Relaxed structures: AgInSn

In AgInSn, every Sn atom was replaced by Cu or Bi. Each began in the structure of AgInSn, and the atoms and the lattice relaxed within its symmetry.

AgInBi (Imm2), held on the lattice of AgInSn, relaxed in PBEsol (VASP):
{"group": "Imm2", "cell": {"a": 3.05, "b": 4.07, "c": 10.859}, "sites": [["Ag", "2a", 0, 0, 0.6569], ["Bi", "2a", 0, 0, 0.3226], ["In", "2a", 0, 0, 0.0204]]}
